Tetragonal Zr2Sn from first principles

Zr2Sn was modelled from Zr2Si (I4/mcm) by replacing Si by Sn.

How was it computed?
Structure relaxed by r2SCAN in the program VASP. Also run on that structure: RPA@r2SCAN (VASP). Relaxed separately: PBEsol (Quantum ESPRESSO) and the machine-learned potential PET-OMat-S.

Computing times, on virtual CPUs of a shared Intel Xeon server
Method | k-points | One run
r2SCAN (VASP) | 9×9×9 | not given
PBEsol (Quantum ESPRESSO) | 9×9×9 | 2.7 min on 8 CPUs
revTPSS (VASP) | 9×9×9 | not given
OFR2 (VASP) | 9×9×9 | not given
RPA@r2SCAN (VASP) | n/a | not given
PET-OMat-S | n/a | under 1 s on 1 CPU
One run is the wall time to compute the 6-atom cell from scratch, at fixed geometry with those k-points, plus any analysis of its bands, orbitals and charges, which differs between methods. The RPA's time for a cell covers about twenty starts of its program, on the primitive cell and several k-meshes, which count as one run.

The RPA's numerical error is about 5 meV per atom in a crystal with a clear gap and 15 in one without, or at times three times that, so it doesn't resolve smaller differences. The density of states is a broadened average over interpolated bands, and can be 20% or more from the value at the Fermi level itself.

What does the calculation predict?
Property | Method and value
Formation energy (eV/atom) | r2SCAN gives −0.509, PBEsol gives −0.504, RPA@r2SCAN gives −0.529, PET-OMat-S gives −0.441
Volume per atom (Å³) | r2SCAN gives 22.93, PBEsol gives 22.24, PET-OMat-S gives 23.04
Bulk modulus (GPa) | PET-OMat-S gives 107
Density of states at E_F (states/eV per atom) | r2SCAN gives 0.45, PBEsol gives 0.54

It has no band gap in r2SCAN, and the states at the Fermi level are mainly Zr d.

What is known of its stability?
At 0 K, PET-OMat-S finds no imaginary vibration in a supercell of 48 atoms.

Where are the atoms?
Tetragonal, I4/mcm (No. 140), with a = 6.933 Å, c = 5.724 Å
Sn 4a (0, 0, 1/4)
Zr 8h (0.150, 0.350, 0)